Computed properties of Pb3GeSn2 (Cm)

This crystal was built from Si3GeSn2 (Cm; itself made from Si by substitution) by replacing Si by Pb.

r2SCAN: meta-GGA DFT (VASP), gave the structure
PBE: plane-wave DFT (VASP), relaxed for itself
MACE-MPA-0: machine-learned potential, relaxed for itself
LAK: meta-GGA DFT (VASP), relaxed for itself

Computing times, on virtual CPUs of a shared server
Method | k-points | One run
r2SCAN (VASP) | 9×7×9 | not given
r2SCAN (GPAW) | 9×7×9 | 17 min on 8 CPUs
PBE (VASP) | 9×7×9 | not given
LAK (VASP) | 9×7×9 | not given
MACE-MPA-0 | n/a | under 1 s on 1 CPU
One run is the wall time to compute the 6-atom cell from scratch, at fixed geometry with those k-points, plus any analysis of its bands, orbitals and charges, which differs between methods.

The density of states is a broadened average over interpolated bands, and can be 20% or more from the value at the Fermi level itself.

data_Pb3GeSn2
_symmetry_space_group_name_H-M 'Cm'
_symmetry_Int_Tables_number 8
_cell_length_a 15.526
_cell_length_b 4.648
_cell_length_c 6.673
_cell_angle_alpha 90
_cell_angle_beta 115.43
_cell_angle_gamma 90
loop_
_atom_site_label
_atom_site_fract_x
_atom_site_fract_y
_atom_site_fract_z
Pb1 0.5022 0 0.76
Pb2 0.9929 0 0.4724
Pb3 0.3295 0 0.8523
Ge1 0.8293 0 0.0829
Sn1 0.678 0 0.1725
Sn2 0.1682 0 0.4099

At 0 K, MACE-MPA-0 finds no imaginary vibration in a supercell of 48 atoms. In r2SCAN it is unstable against its elements.

Property | r2SCAN | PBE | MACE-MPA-0 | LAK
Formation energy (eV/atom) | 0.143 | 0.177 | 0.183 | 0.099
Volume per atom (Å³) | 36.25 | 37.89 | 36.71 | 39.50
Bulk modulus (GPa) | n/a | n/a | 31 | n/a
Density of states at E_F (states/eV per atom) | 0.17 | 0.22 | n/a | 0.20

It has no band gap in r2SCAN, and the states at the Fermi level are mainly Pb p and Sn p. Local-orbital LDA in the program CP2K disagrees on the volume per atom, giving 33.03 Å³.